Relaxed structures: LiAlSn2P4

Hydrostatic pressure was applied to LiAlSn2P4. The atoms and the lattice relaxed at each pressure.

LiAlSn2P4 (I-4), at 1.5 GPa, relaxed in PBE (GPAW):
{"group": "I-4", "cell": {"a": 5.657, "c": 11.443}, "sites": [["Al", "2c", 0, 0.5, 0.25], ["Li", "2a", 0, 0, 0], ["P", "8g", 0.2287, 0.252, 0.125], ["Sn", "2b", 0, 0, 0.5], ["Sn", "2d", 0, 0.5, 0.75]]}

LiAlSn2P4 (I-4), at 3 GPa, relaxed in PBE (GPAW):
{"group": "I-4", "cell": {"a": 5.611, "c": 11.363}, "sites": [["Al", "2c", 0, 0.5, 0.25], ["Li", "2a", 0, 0, 0], ["P", "8g", 0.2273, 0.2509, 0.1245], ["Sn", "2b", 0, 0, 0.5], ["Sn", "2d", 0, 0.5, 0.75]]}

LiAlSn2P4 (I-4), at 6 GPa, relaxed in PBE (GPAW):
{"group": "I-4", "cell": {"a": 5.531, "c": 11.225}, "sites": [["Al", "2c", 0, 0.5, 0.25], ["Li", "2a", 0, 0, 0], ["P", "8g", 0.2247, 0.2489, 0.1237], ["Sn", "2b", 0, 0, 0.5], ["Sn", "2d", 0, 0.5, 0.75]]}
